Trigonal VMo2TaSe8 from first principles

VMo2TaSe8 was derived from VMo2TaS8 (P3m1; itself made from MoS2 by substitution) by replacing S by Se.

We optimised the atoms and lattice with plane-wave r2SCAN+rVV10 in VASP, keeping the symmetry. We then ran the hybrid HSE06 (VASP) on the result.

Computing times, on virtual CPUs of a shared Intel Xeon server
Method | k-points | One run
r2SCAN+rVV10 (VASP) | 10×10×1 | 5 min on 16 CPUs
HSE06 (VASP) | 10×10×1 | 54 min on 16 CPUs
One run is the wall time to compute the 12-atom cell from scratch, at fixed geometry with those k-points, plus any analysis of its bands, orbitals and charges, which differs between methods. HSE06 (VASP) takes its exact exchange from every second k-point along each axis.

r2SCAN+rVV10 tends to overstate a metal's moments. HSE06 tends to make a metal's bands too wide and its moments too large, so a GGA is often nearer to measurement. The density of states is a broadened average over interpolated bands, and can be 20% or more from the value at the Fermi level itself. The spins were started parallel, and another order may lie lower. A review of the runs doubts the density of states from r2SCAN+rVV10 (VASP), as the average over energy may be far from the value at the Fermi level itself, and can even change the other way.

data_VMo2TaSe8
_symmetry_space_group_name_H-M 'P3m1'
_symmetry_Int_Tables_number 156
_cell_length_a 3.357
_cell_length_b 3.357
_cell_length_c 26.01
_cell_angle_alpha 90
_cell_angle_beta 90
_cell_angle_gamma 120
loop_
_atom_site_label
_atom_site_fract_x
_atom_site_fract_y
_atom_site_fract_z
Se1 0.6667 0.3333 0.3133
Se2 0.3333 0.6667 0.1891
Se3 0.6667 0.3333 0.4347
Se4 0.3333 0.6667 0.0628
Se5 0.6667 0.3333 0.8127
Se6 0.3333 0.6667 0.6896
Se7 0.6667 0.3333 0.9391
Se8 0.3333 0.6667 0.5587
V1 0.3333 0.6667 0.374
Mo1 0.6667 0.3333 0.1259
Mo2 0.3333 0.6667 0.8759
Ta1 0.6667 0.3333 0.6241

Property | Method and value
Formation energy (eV/atom) | r2SCAN+rVV10 gives −0.811
Spin moment per atom (μB) | r2SCAN+rVV10 gives 0.14, HSE06 gives 0.08
Volume per atom (Å³) | r2SCAN+rVV10 gives 21.15
Density of states within 0.4 eV of E_F (states/eV per atom) | r2SCAN+rVV10 gives 0.20, HSE06 gives 0.15

It has no band gap in r2SCAN+rVV10, and the states at the Fermi level are mainly Ta d and V d. It has none in HSE06 either. Rev-vdW-DF2 in the program VASP disagrees on the density of states within 0.4 eV of E_F, giving 0.33 states/eV per atom. r2SCAN-L in the program VASP has no result, as it failed a test of convergence.